GeSi4C (P3m1)

The starting structure is that of Si (Fd-3m), with 1/6 of the Si replaced by C and 1/6 of the Si replaced by Ge in one ordered arrangement.

Method
We optimised the atoms and lattice with plane-wave PBEsol in GPAW, keeping the symmetry. For comparison we relaxed it with the machine-learned potential MACE-MPA-0.

Computing times, on virtual CPUs of a shared server
Method | k-points | One run
PBEsol (GPAW) | 12×12×4 | 61 s on 2 CPUs
r2SCAN (VASP) | 12×12×4 | not given
MACE-MPA-0 | n/a | under 1 s on 1 CPU
One run is the wall time to compute the 6-atom cell from scratch, at fixed geometry with those k-points, plus any analysis of its bands, orbitals and charges, which differs between methods.

The density of states is a broadened average over interpolated bands, and can be 20% or more from the value at the Fermi level itself. The formation energy's elemental references include diamond-cubic C.

Structure
The crystal is trigonal (P3m1). Its primitive cell in fractional coordinates:
a, b, c = 3.611, 3.611, 9.055 Å; α, β, γ = 90°, 90°, 120°
C 0 0 0.7478
Si 0.3333 0.6667 0.8065
Si 0 0 0.5377
Si 0.3333 0.6667 0.0655
Si 0.6667 0.3333 0.165
Ge 0.6667 0.3333 0.4275

Properties
Property | Method and value
Formation energy (eV/atom) | PBEsol gives 0.305, MACE-MPA-0 gives 0.280
Volume per atom (Å³) | PBEsol gives 17.04, MACE-MPA-0 gives 17.45
Bulk modulus (GPa) | MACE-MPA-0 gives 85
Density of states at E_F (states/eV per atom) | PBEsol gives 0.14

It has no band gap in PBEsol.

Stability
At 0 K, MACE-MPA-0 finds no imaginary vibration in a supercell of 24 atoms. In PBEsol it is unstable against its elements.